Relaxed structures: TiRuSi

The outermost plane of Si on both faces of a (001) film of TiRuSi was replaced by C, Al or Pt. The film has 12 atoms in its cell. They relaxed, at the in-plane lattice that an earlier step gave it.

A (001) film of TiRuSi, about 7 Å thick (on the ordered crystal's own axes), relaxed in PBE (Quantum ESPRESSO):
12
Lattice="6.1012 0 0 0 3.9578 0 0 0 19.3148" pbc="T T F"
Ti 5.927 2.968 6.812
Si 1.672 0.989 6.998
Ru 4.182 0.989 7.567
Ru 2.081 2.968 8.17
Si 4.391 2.968 8.881
Ti 0.051 0.989 9.201
Ti 3.101 0.989 10.114
Si 1.34 2.968 10.434
Ru 5.132 2.968 11.145
Ru 1.132 0.989 11.748
Si 4.722 0.989 12.317
Ti 2.876 2.968 12.503

A (001) film of TiRuSi, about 7 Å thick (on the ordered crystal's own axes), with C for the outermost Si, relaxed in PBE (Quantum ESPRESSO):
12
Lattice="6.1012 0 0 0 3.9578 0 0 0 18.698" pbc="T T F"
Ti 5.797 2.968 6.569
Ru 4.035 0.989 7.243
C 2 0.989 7.559
Ru 1.986 2.968 7.882
Si 4.391 2.968 8.551
Ti 0.095 0.989 8.789
Ti 3.145 0.989 9.909
Si 1.34 2.968 10.147
Ru 5.037 2.968 10.816
C 5.051 0.989 11.139
Ru 0.984 0.989 11.455
Ti 2.746 2.968 12.13

A (001) film of TiRuSi, about 7 Å thick (on the ordered crystal's own axes), with Al for the outermost Si, relaxed in PBE (Quantum ESPRESSO):
12
Lattice="6.1012 0 0 0 3.9578 0 0 0 18.698" pbc="T T F"
Al 1.86 0.989 6.339
Ti 5.804 2.968 6.405
Ru 4.315 0.989 7.209
Ru 1.874 2.968 7.82
Si 4.253 2.968 8.555
Ti 0.198 0.989 8.715
Ti 3.248 0.989 9.983
Si 1.202 2.968 10.143
Ru 4.924 2.968 10.878
Ru 1.264 0.989 11.489
Ti 2.754 2.968 12.293
Al 4.911 0.989 12.359

A (001) film of TiRuSi, about 7 Å thick (on the ordered crystal's own axes), with Pt for the outermost Si, relaxed in PBE (Quantum ESPRESSO):
12
Lattice="6.1012 0 0 0 3.9578 0 0 0 18.698" pbc="T T F"
Pt 1.496 0.989 6.243
Ti 5.964 2.968 6.386
Ru 4.252 0.989 7.147
Ru 1.953 2.968 8.001
Si 4.377 2.968 8.46
Ti 0.261 0.989 8.748
Ti 3.312 0.989 9.95
Si 1.327 2.968 10.238
Ru 5.004 2.968 10.697
Ru 1.201 0.989 11.551
Ti 2.914 2.968 12.312
Pt 4.546 0.989 12.455
